Crystal record: ZrTa2Ge2Si4 (C222)

This crystal was derived from HfTa2Ge2Si4 (C222; itself made from TaSi2 by substitution) by replacing Hf by Zr.

Method
The geometry is from r2SCAN (500 eV cutoff) under symmetry constraints. Values from PBEsol follow a separate relaxation.

Computing times, on virtual CPUs of a shared AMD EPYC server
Method | k-points | One run
r2SCAN | 8×8×5 | 87 s on 1 CPU
PBEsol | 8×8×5 | 48 s on 1 CPU
r2SCAN+SOC | 8×8×5 | 2.2 min on 2 CPUs
HSE06 | 8×8×5 | 81 s on 6 CPUs
One run is the wall time to compute the 9-atom cell from scratch, at fixed geometry with those k-points, plus any analysis of its bands, orbitals and charges, which differs between methods.

The resistivity is only the part that phonons cause in a perfect, ordered crystal, by the Boltzmann equation with harmonic phonons and no thermal expansion. In tests, half of 74 compounds measured 1.1 to 2 times r2SCAN's value, or 1.2 to 2.1 times PBEsol's, in part from their defects. A quarter measured more, carbides often several times as much, and a few about a third less than was computed. Spin-orbit coupling is left out, and can matter with Ta: in tests with Ta, W, Re, Ir and Pt, leaving it out put the resistivity 4 to 36% low. The mean over directions is the inverse of the mean conductivity, and is near a polycrystal's value.

Structure
data_ZrTa2Ge2Si4
_symmetry_space_group_name_H-M 'C222'
_symmetry_Int_Tables_number 21
_cell_length_a 4.915
_cell_length_b 8.466
_cell_length_c 6.734
_cell_angle_alpha 90
_cell_angle_beta 90
_cell_angle_gamma 90
loop_
_atom_site_label
_atom_site_fract_x
_atom_site_fract_y
_atom_site_fract_z
Si1 0.2434 0.0789 0.6592
Ge1 0 0.1592 0
Zr1 0 0.5 0
Ta1 0.25 0.25 0.3384

Stability
At 0 K, r2SCAN finds no imaginary vibration in a supercell of 162 atoms.

Properties
Property | Method and value
Formation energy (eV/atom) | r2SCAN gives −0.413, PBEsol gives −0.544
Volume per atom (Å³) | r2SCAN gives 15.57, PBEsol gives 15.35
Resistivity from phonons at 300 K (mean over directions), in μΩ cm | r2SCAN gives 16.7, PBEsol gives 16.3
Bulk modulus (GPa) | PBEsol gives 169

It has no band gap in r2SCAN. It has none in HSE06 either.